Relaxed structures: TaRh3

The outermost plane of Rh on both faces of a (111) film of TaRh3 was replaced by Co, Zn or Pd. The film has 20 atoms in its cell. They relaxed, at the in-plane lattice that an earlier step gave it.

A (111) film of TaRh3, about 11 Å thick, relaxed in PBEsol:
20
Lattice="5.4391 0 0 -2.7196 4.7104 0 0 0 21.8821" pbc="T T F"
Rh 0 1.582 6.542
Rh -1.35 3.92 6.542
Rh 1.35 3.92 6.542
Ta 2.72 1.57 6.637
Ta 0 3.14 8.642
Rh 1.366 0.789 8.731
Rh 4.073 0.789 8.731
Rh 2.72 3.133 8.731
Ta 0 0 10.941
Rh 2.72 0 10.941
Rh -1.36 2.355 10.941
Rh 1.36 2.355 10.941
Rh 0 1.577 13.151
Ta 2.72 1.57 13.24
Rh -1.354 3.922 13.151
Rh 1.354 3.922 13.151
Ta 0 3.14 15.245
Rh 1.37 0.791 15.34
Rh 4.069 0.791 15.34
Rh 2.72 3.129 15.34

A (111) film of TaRh3, about 11 Å thick, relaxed in r2SCAN:
20
Lattice="5.4391 0 0 -2.7196 4.7104 0 0 0 21.8821" pbc="T T F"
Rh 0 1.581 6.508
Rh -1.35 3.92 6.508
Rh 1.35 3.92 6.508
Ta 2.72 1.57 6.617
Ta 0 3.14 8.615
Rh 1.364 0.788 8.718
Rh 4.075 0.788 8.718
Rh 2.72 3.135 8.718
Ta 0 0 10.941
Rh 2.72 0 10.941
Rh -1.36 2.355 10.941
Rh 1.36 2.355 10.941
Rh 0 1.575 13.165
Rh -1.355 3.923 13.165
Rh 1.355 3.923 13.165
Ta 2.72 1.57 13.267
Ta 0 3.14 15.265
Rh 1.369 0.791 15.375
Rh 4.07 0.791 15.375
Rh 2.72 3.129 15.375

A (111) film of TaRh3, about 11 Å thick, with Co for the outermost Rh, spin-polarized, relaxed in PBEsol:
20
Lattice="5.4391 0 0 -2.7196 4.7104 0 0 0 21.7981" pbc="T T F"
Co 0 1.631 6.607
Ta 2.72 1.57 6.638
Co -1.307 3.895 6.607
Co 1.307 3.895 6.607
Ta 0 3.14 8.633
Rh 1.358 0.784 8.652
Rh 4.081 0.784 8.652
Rh 2.72 3.143 8.652
Ta 0 0 10.899
Rh 2.72 0 10.899
Rh -1.36 2.355 10.899
Rh 1.36 2.355 10.899
Rh 0 1.568 13.147
Rh -1.362 3.927 13.147
Rh 1.362 3.927 13.147
Ta 2.72 1.57 13.165
Co 1.412 0.815 15.191
Co 4.027 0.815 15.191
Ta 0 3.14 15.16
Co 2.72 3.08 15.191

A (111) film of TaRh3, about 11 Å thick, with Co for the outermost Rh, spin-polarized, relaxed in r2SCAN:
20
Lattice="5.4391 0 0 -2.7196 4.7104 0 0 0 21.7981" pbc="T T F"
Co 0 1.588 6.523
Co -1.344 3.916 6.523
Co 1.344 3.916 6.523
Ta 2.72 1.57 6.626
Rh 1.354 0.782 8.634
Rh 4.085 0.782 8.634
Ta 0 3.14 8.606
Rh 2.72 3.146 8.634
Ta 0 0 10.899
Rh 2.72 0 10.899
Rh -1.36 2.355 10.899
Rh 1.36 2.355 10.899
Rh 0 1.564 13.164
Ta 2.72 1.57 13.192
Rh -1.365 3.928 13.164
Rh 1.365 3.928 13.164
Ta 0 3.14 15.172
Co 1.375 0.794 15.275
Co 4.064 0.794 15.275
Co 2.72 3.122 15.275

A (111) film of TaRh3, about 11 Å thick, with Zn for the outermost Rh, relaxed in PBEsol:
20
Lattice="5.4391 0 0 -2.7196 4.7104 0 0 0 21.7981" pbc="T T F"
Zn 0 1.52 6.348
Zn -1.403 3.95 6.348
Zn 1.403 3.95 6.348
Ta 2.72 1.57 6.694
Rh 1.355 0.782 8.64
Rh 4.084 0.782 8.64
Rh 2.72 3.146 8.64
Ta 0 3.14 8.739
Ta 0 0 10.899
Rh 2.72 0 10.899
Rh -1.36 2.355 10.899
Rh 1.36 2.355 10.899
Ta 2.72 1.57 13.059
Rh 0 1.564 13.158
Rh -1.365 3.928 13.158
Rh 1.365 3.928 13.158
Ta 0 3.14 15.104
Zn 1.317 0.76 15.45
Zn 4.123 0.76 15.45
Zn 2.72 3.19 15.45

A (111) film of TaRh3, about 11 Å thick, with Zn for the outermost Rh, relaxed in r2SCAN:
20
Lattice="5.4391 0 0 -2.7196 4.7104 0 0 0 21.7981" pbc="T T F"
Zn 0 1.524 6.288
Zn -1.4 3.949 6.288
Zn 1.4 3.949 6.288
Ta 2.72 1.57 6.682
Rh 1.352 0.781 8.623
Rh 4.087 0.781 8.623
Rh 2.72 3.149 8.623
Ta 0 3.14 8.723
Ta 0 0 10.899
Rh 2.72 0 10.899
Rh -1.36 2.355 10.899
Rh 1.36 2.355 10.899
Ta 2.72 1.57 13.075
Rh 0 1.561 13.175
Rh -1.367 3.93 13.175
Rh 1.367 3.93 13.175
Ta 0 3.14 15.116
Zn 1.32 0.762 15.51
Zn 4.119 0.762 15.51
Zn 2.72 3.187 15.51

A (111) film of TaRh3, about 11 Å thick, with Pd for the outermost Rh, relaxed in PBEsol:
20
Lattice="5.4391 0 0 -2.7196 4.7104 0 0 0 21.7981" pbc="T T F"
Pd 0 1.587 6.402
Pd -1.346 3.917 6.402
Pd 1.346 3.917 6.402
Ta 2.72 1.57 6.655
Ta 0 3.14 8.624
Rh 1.351 0.78 8.686
Rh 4.089 0.78 8.686
Rh 2.72 3.151 8.686
Ta 0 0 10.899
Rh 2.72 0 10.899
Rh -1.36 2.355 10.899
Rh 1.36 2.355 10.899
Rh 0 1.56 13.112
Rh -1.369 3.931 13.112
Rh 1.369 3.931 13.112
Ta 2.72 1.57 13.174
Ta 0 3.14 15.143
Pd 1.374 0.793 15.396
Pd 4.065 0.793 15.396
Pd 2.72 3.124 15.396

A (111) film of TaRh3, about 11 Å thick, with Pd for the outermost Rh, relaxed in r2SCAN:
20
Lattice="5.4391 0 0 -2.7196 4.7104 0 0 0 21.7981" pbc="T T F"
Pd 0 1.586 6.353
Pd -1.346 3.917 6.353
Pd 1.346 3.917 6.353
Ta 2.72 1.57 6.641
Ta 0 3.14 8.596
Rh 1.349 0.779 8.671
Rh 4.09 0.779 8.671
Rh 2.72 3.153 8.671
Ta 0 0 10.899
Rh 2.72 0 10.899
Rh -1.36 2.355 10.899
Rh 1.36 2.355 10.899
Rh 0 1.558 13.127
Rh -1.371 3.932 13.127
Rh 1.371 3.932 13.127
Ta 2.72 1.57 13.202
Ta 0 3.14 15.157
Pd 1.373 0.793 15.445
Pd 4.066 0.793 15.445
Pd 2.72 3.125 15.445
